Relaxed structures: Mo3SeS5

Sheets with different numbers of (001) layers were taken from layered Mo3SeS5, stacked as in the bulk. Indices refer to the conventional cell of the ordered crystal (Cm). On the hexagonal axes of the simpler crystal in which Se and S aren't told apart, (001) is of the type {0001}. Each sheet stands free in vacuum, and its atoms and in-plane lattice relaxed.

A sheet of Mo3SeS5 (Cm), 1 layer, relaxed in PBE+D3(BJ) (GPAW):
9
Lattice="5.4934 -0.0003 0 -2.7465 4.7575 0 0 0 16.2816" pbc="T T F"
S 3.662 0 6.495
S 0.916 1.586 6.528
S -1.831 3.172 6.495
Mo 2.763 1.586 8.064
Mo -0.008 3.185 8.064
Mo 2.739 4.744 8.064
S 3.662 0 9.624
S -1.831 3.172 9.624
Se 0.916 1.586 9.793

A sheet of Mo3SeS5 (Cm), 2 layers, relaxed in PBE+D3(BJ) (GPAW):
18
Lattice="5.493 -0.0001 0 -2.7461 4.7572 0 0 0 22.333" pbc="T T F"
S 3.663 0.001 6.478
S 0.917 1.587 6.513
S -1.83 3.173 6.478
Mo 2.766 1.587 8.047
Mo -0.008 3.189 8.047
Mo 2.738 4.743 8.046
S 3.663 0.001 9.607
S -1.83 3.173 9.607
Se 0.916 1.586 9.766
S 0.004 0.006 12.599
S 2.757 1.595 12.567
S 0.004 3.185 12.567
Mo 1.852 0.011 14.132
Mo -0.916 1.609 14.132
Mo 1.828 3.166 14.132
S 2.753 1.595 15.692
S 0.006 3.182 15.692
Se 0.005 0.009 15.861
